Relaxed structures: WMoSe2Te2

In WMoSe2Te2, a fraction x of the W atoms was replaced by Ti. Every composition used one cell of 12 atoms with 2 of these sites, and the atoms and the lattice relaxed.

WMoSe2Te2 (C2/m), relaxed in r2SCAN+D3(BJ) (VASP):
{"group": "C2/m", "cell": {"a": 27.815, "b": 3.417, "c": 5.919, "beta": 102.29}, "sites": [["Mo", "4i", 0.1326, 0.5, 0.3005], ["Se", "4i", 0.1919, 0.5, 0.025], ["Se", "4i", 0.192, 0, 0.5256], ["Te", "4i", 0.0644, 0, 0.3975], ["Te", "4i", 0.0648, 0.5, 0.8985], ["W", "4i", 0.1331, 0, 0.7984]]}

WMoSe2Te2 (C2/m), relaxed in rev-vdW-DF2 (VASP):
{"group": "C2/m", "cell": {"a": 27.805, "b": 3.419, "c": 5.923, "beta": 102.3}, "sites": [["Mo", "4i", 0.1323, 0.5, 0.9644], ["Se", "4i", 0.1924, 0, 0.8591], ["Se", "4i", 0.1925, 0.5, 0.3588], ["Te", "4i", 0.0634, 0, 0.7303], ["Te", "4i", 0.0637, 0.5, 0.2297], ["W", "4i", 0.1328, 0, 0.4672]]}

WMoSe2Te2 (C2/m), relaxed in vdW-DF2 (VASP):
{"group": "C2/m", "cell": {"a": 29.268, "b": 3.582, "c": 6.206, "beta": 102.23}, "sites": [["Mo", "4i", 0.1331, 0.5, 0.301], ["Se", "4i", 0.1908, 0.5, 0.0229], ["Se", "4i", 0.1908, 0, 0.5245], ["Te", "4i", 0.0672, 0, 0.4005], ["Te", "4i", 0.0677, 0.5, 0.9005], ["W", "4i", 0.1338, 0, 0.7983]]}

TiWMo2Se4Te4 (Cm), relaxed in rev-vdW-DF2 (VASP):
{"group": "Cm", "cell": {"a": 27.587, "b": 3.447, "c": 5.993, "beta": 102.45}, "sites": [["Mo", "2a", 0.1333, 0.5, 0.9645], ["Mo", "2a", 0.3667, 0, 0.0268], ["Se", "2a", 0.1932, 0.5, 0.3578], ["Se", "2a", 0.1933, 0, 0.8583], ["Se", "2a", 0.3056, 0, 0.6384], ["Se", "2a", 0.3086, 0.5, 0.1414], ["Te", "2a", 0.0641, 0, 0.7301], ["Te", "2a", 0.0643, 0.5, 0.23], ["Te", "2a", 0.4349, 0.5, 0.2675], ["Te", "2a", 0.4381, 0, 0.7708], ["Ti", "2a", 0.3642, 0.5, 0.5471], ["W", "2a", 0.1338, 0, 0.4673]]}

TiWMo2Se4Te4 (Cm), relaxed in vdW-DF2 (VASP):
{"group": "Cm", "cell": {"a": 29.018, "b": 3.618, "c": 6.294, "beta": 102.43}, "sites": [["Mo", "2a", 0.1339, 0.5, 0.9652], ["Mo", "2a", 0.366, 0, 0.0299], ["Se", "2a", 0.1914, 0.5, 0.3576], ["Se", "2a", 0.1915, 0, 0.8562], ["Se", "2a", 0.3083, 0, 0.642], ["Se", "2a", 0.3098, 0.5, 0.1418], ["Te", "2a", 0.0678, 0, 0.7337], ["Te", "2a", 0.0682, 0.5, 0.2352], ["Te", "2a", 0.4319, 0.5, 0.2624], ["Te", "2a", 0.4334, 0, 0.7648], ["Ti", "2a", 0.3632, 0.5, 0.5419], ["W", "2a", 0.1346, 0, 0.4693]]}

TiMoSe2Te2 (C2/m), relaxed in rev-vdW-DF2 (VASP):
{"group": "C2/m", "cell": {"a": 27.376, "b": 3.466, "c": 6.115, "beta": 102.62}, "sites": [["Mo", "4i", 0.1333, 0.5, 0.9624], ["Se", "4i", 0.1932, 0, 0.862], ["Se", "4i", 0.1933, 0.5, 0.3534], ["Te", "4i", 0.0639, 0.5, 0.231], ["Te", "4i", 0.0642, 0, 0.7306], ["Ti", "4i", 0.137, 0, 0.4683]]}

TiMoSe2Te2 (C2/m), relaxed in vdW-DF2 (VASP):
{"group": "C2/m", "cell": {"a": 28.805, "b": 3.646, "c": 6.419, "beta": 102.59}, "sites": [["Mo", "4i", 0.134, 0.5, 0.302], ["Se", "4i", 0.1911, 0.5, 0.025], ["Se", "4i", 0.1913, 0, 0.517], ["Te", "4i", 0.0675, 0, 0.3973], ["Te", "4i", 0.0683, 0.5, 0.8985], ["Ti", "4i", 0.1381, 0, 0.8021]]}
